Crystal record: Zn2Cu3Ge (R-3m)

Zn2Cu3Ge was derived from Mg2Cu3Ge (R-3m) by replacing Mg by Zn.

Method
r2SCAN: meta-GGA DFT, gave the structure
PBEsol: plane-wave DFT, relaxed for itself

Computing times, on virtual CPUs of a shared AMD EPYC server
Method | k-points | One run
r2SCAN | 9×9×9 | 50 s on 1 CPU
PBEsol | 9×9×9 | 28 s on 1 CPU
r2SCAN+SOC | 9×9×9 | 2.8 min on 4 CPUs
HSE06 | 7×7×7 | 60 s on 4 CPUs
One run is the wall time to compute the 6-atom cell from scratch, at fixed geometry with those k-points, plus any analysis of its bands, orbitals and charges, which differs between methods.

A machine-learned potential finds that this structure, once disturbed, distorts and gains at least 33 meV per atom. The plasma energy is the unscreened one, from the bands' slopes on the Fermi surface, which was sampled on a fine grid of its own, and not on the k-mesh. It is not the plasmon's energy, which is shifted by transitions between bands. Among metals that have been measured, Drude fits to optical data mostly come within 10% of such values for simple and noble metals. They are up to about 40% lower for transition metals and their compounds, and lower still for strongly correlated ones. The mean over directions is a root mean square. The product ρλ of resistivity and mean free path follows from the Fermi surface alone, which was sampled on a fine grid of its own, and not on the k-mesh. It assumes one mean free path λ for all electrons, and gives neither ρ nor λ by itself. The smaller it is, the less resistivity a thin film's or wire's surfaces add. As a guide to real films it is rough: among metals that have been measured, fits to resistivity against thickness match it for some, and are larger for most, at times tenfold. The mean over directions is a harmonic one.

Structure
data_Zn2Cu3Ge
_symmetry_space_group_name_H-M 'R-3m'
_symmetry_Int_Tables_number 166
_cell_length_a 4.928
_cell_length_b 4.928
_cell_length_c 11.462
_cell_angle_alpha 90
_cell_angle_beta 90
_cell_angle_gamma 120
loop_
_atom_site_label
_atom_site_fract_x
_atom_site_fract_y
_atom_site_fract_z
Zn1 0 0 0.3784
Cu1 0 0.5 0.5
Ge1 0 0 0

Properties
Property | Method and value
Formation energy (eV/atom) | r2SCAN gives 0.051, PBEsol gives 0.024
Volume per atom (Å³) | r2SCAN gives 13.39, PBEsol gives 13.25
Drude plasma energy (mean over directions), in eV | r2SCAN gives 6.42, PBEsol gives 6.37
Resistivity times mean free path, ρλ (mean over directions), in 10⁻¹⁶ Ω m² | r2SCAN gives 11.7, PBEsol gives 11.4

It has no band gap in r2SCAN. It has none in HSE06 either.

Stability
At 0 K, PBEsol finds it unstable, with imaginary vibration at the zone centre (down to 52i cm⁻¹). In r2SCAN it is unstable against its elements.